Cubic LaCeMn2Al6 from first principles

This crystal was built from LaMnAl3 (Pm-3m) by replacing 50% of the La by Y in an ordered pattern, then replacing Y by Ce.

We optimised the atoms and lattice with plane-wave PBEsol in GPAW, keeping the symmetry. We then ran PBEsol+SOC (VASP) and all-electron WC (FLEUR) on the result. For comparison we relaxed it with the machine-learned potential MACE-MPA-0.

Computing times, on virtual CPUs of a shared AMD EPYC server
Method | k-points | One run
PBEsol (GPAW) | 6×6×6 | 4.1 min on 8 CPUs
PBEsol+SOC (VASP) | 6×6×6 | not given
WC (FLEUR) | 6×6×6 | not given
MACE-MPA-0 | n/a | 1 s on 1 CPU
One run is the wall time to compute the 10-atom cell from scratch, at fixed geometry with those k-points, plus any analysis of its bands, orbitals and charges, which differs between methods.

The formation energy's elemental references include antiferromagnetic fcc Mn. The density of states is a broadened average over interpolated bands, and can be 20% or more from the value at the Fermi level itself. The spins were started parallel, and another order may lie lower.

Property | Method and value
Formation energy (eV/atom) | PBEsol gives −0.288, MACE-MPA-0 gives −0.326
Spin moment per atom (μB) | PBEsol gives 0.07, PBEsol+SOC gives 0.06, WC gives 0.00
Volume per atom (Å³) | PBEsol gives 19.01, MACE-MPA-0 gives 19.16
Bulk modulus (GPa) | PBEsol gives 96, MACE-MPA-0 gives 96
Density of states at E_F (states/eV per atom) | PBEsol gives 1.35, PBEsol+SOC gives 1.14, WC gives 1.25
Shear modulus (GPa) | PBEsol gives 62, MACE-MPA-0 gives 62

It has no band gap in PBEsol, and the states at the Fermi level are mainly Ce f. In VASP, PBEsol converged to another spin state.

At 0 K, MACE-MPA-0 finds no imaginary vibration in a supercell of 80 atoms.

The crystal is cubic (Fm-3m). Its primitive cell in POSCAR format:
LaCeMn2Al6
1.0
4.564 0 4.564
0 4.564 4.564
-4.564 0 4.564
Al Mn Ce La
6 2 1 1
Direct
0 0.5 0
0.5 0.5 0.5
0.5 0 0
0 0 0.5
0 0.5 0.5
0.5 0.5 0
0.25 0.5 0.75
0.75 0.5 0.25
0 0 0
0.5 0 0.5